Relaxed structures: PdTeI

Films of PdTeI with (001) faces were cut to different thicknesses. Each has the bulk's composition, and bare surfaces. The in-plane lattice was held at the bulk's, and all atoms relaxed.

PdTeI (P42/mmc), relaxed in r2SCAN:
{"group": "P4_2/mmc", "cell": {"a": 7.987, "c": 5.745}, "sites": [["I", "4k", 0.236, 0.5, 0.5], ["Pd", "4j", 0, 0.2502, 0.5], ["Te", "4l", 0, 0.21, 0]]}

PdTeI (P42/mmc), relaxed in PBEsol:
{"group": "P4_2/mmc", "cell": {"a": 7.875, "c": 5.623}, "sites": [["I", "4k", 0.2391, 0.5, 0.5], ["Pd", "4j", 0, 0.2529, 0.5], ["Te", "4l", 0, 0.2124, 0]]}

The (001) surface of PdTeI (P42/mmc), 5.6 Å film, relaxed in r2SCAN:
12
Lattice="7.9882 0 0 0 7.9882 0 0 0 15.8116" pbc="T T F"
Te 1.603 0 6.408
Te 6.386 0 6.408
I 1.867 3.994 6.494
I 6.121 3.994 6.494
Pd 0 2.009 6.719
Pd 0 5.98 6.719
Pd 2.009 0 9.093
Pd 5.98 0 9.093
I 3.994 1.867 9.318
I 3.994 6.121 9.318
Te 0 1.603 9.403
Te 0 6.386 9.403

The (001) surface of PdTeI (P42/mmc), 5.6 Å film, relaxed in PBEsol:
12
Lattice="7.8748 0 0 0 7.8748 0 0 0 15.8116" pbc="T T F"
Te 1.593 0 6.423
Te 6.281 0 6.423
I 1.854 3.937 6.567
I 6.021 3.937 6.567
Pd 0 1.996 6.736
Pd 0 5.879 6.736
Pd 1.996 0 9.076
Pd 5.879 0 9.076
I 3.937 1.854 9.244
I 3.937 6.021 9.244
Te 0 1.593 9.389
Te 0 6.281 9.389

The (001) surface of PdTeI (P42/mmc), 8.4 Å film, relaxed in r2SCAN:
18
Lattice="7.9882 0 0 0 7.9882 0 0 0 18.6231" pbc="T T F"
I 1.852 3.994 6.223
I 6.136 3.994 6.223
Pd 0 2.016 6.532
Pd 0 5.973 6.532
Te 1.651 0 6.645
Te 6.338 0 6.645
Pd 1.858 0 9.312
Pd 6.13 0 9.312
Te 0 1.879 9.312
I 3.994 1.888 9.312
Te 0 6.109 9.312
I 3.994 6.1 9.312
Te 1.651 0 11.978
Te 6.338 0 11.978
Pd 0 2.016 12.091
Pd 0 5.973 12.091
I 1.852 3.994 12.4
I 6.136 3.994 12.4

The (001) surface of PdTeI (P42/mmc), 8.4 Å film, relaxed in PBEsol:
18
Lattice="7.8748 0 0 0 7.8748 0 0 0 18.6231" pbc="T T F"
I 1.835 3.937 6.306
I 6.04 3.937 6.306
Pd 0 1.996 6.564
Pd 0 5.879 6.564
Te 1.655 0 6.671
Te 6.22 0 6.671
Pd 1.869 0 9.312
Pd 6.005 0 9.312
Te 0 1.845 9.312
I 3.937 1.878 9.312
Te 0 6.029 9.312
I 3.937 5.996 9.312
Te 1.655 0 11.953
Te 6.22 0 11.953
Pd 0 1.996 12.059
Pd 0 5.879 12.059
I 1.835 3.937 12.318
I 6.04 3.937 12.318

The (001) surface of PdTeI (P42/mmc), 11.2 Å film, relaxed in r2SCAN:
24
Lattice="7.9882 0 0 0 7.9882 0 0 0 21.4347" pbc="T T F"
I 1.883 3.994 6.437
I 6.105 3.994 6.437
Te 1.607 0 6.467
Te 6.381 0 6.467
Pd 0 2.029 6.591
Pd 0 5.96 6.591
Pd 1.972 0 9.271
Pd 6.016 0 9.271
I 3.994 1.878 9.349
I 3.994 6.111 9.349
Te 0 1.706 9.38
Te 0 6.282 9.38
Te 1.706 0 12.055
Te 6.282 0 12.055
I 1.878 3.994 12.086
I 6.111 3.994 12.086
Pd 0 1.972 12.163
Pd 0 6.016 12.163
Pd 2.029 0 14.844
Pd 5.96 0 14.844
Te 0 1.607 14.968
I 3.994 1.883 14.998
I 3.994 6.105 14.998
Te 0 6.381 14.968

The (001) surface of PdTeI (P42/mmc), 11.2 Å film, relaxed in PBEsol:
24
Lattice="7.8748 0 0 0 7.8748 0 0 0 21.4347" pbc="T T F"
Te 1.605 0 6.533
Te 6.27 0 6.533
Pd 0 2.014 6.646
I 1.869 3.937 6.552
I 6.006 3.937 6.552
Pd 0 5.861 6.646
Pd 1.965 0 9.281
Pd 5.91 0 9.281
Te 0 1.692 9.4
I 3.937 1.872 9.411
I 3.937 6.003 9.411
Te 0 6.182 9.4
Te 1.692 0 12.034
Te 6.182 0 12.034
I 1.872 3.937 12.023
I 6.003 3.937 12.023
Pd 0 1.965 12.154
Pd 0 5.91 12.154
Pd 2.014 0 14.789
Pd 5.861 0 14.789
Te 0 1.605 14.902
I 3.937 1.869 14.883
I 3.937 6.006 14.883
Te 0 6.27 14.902
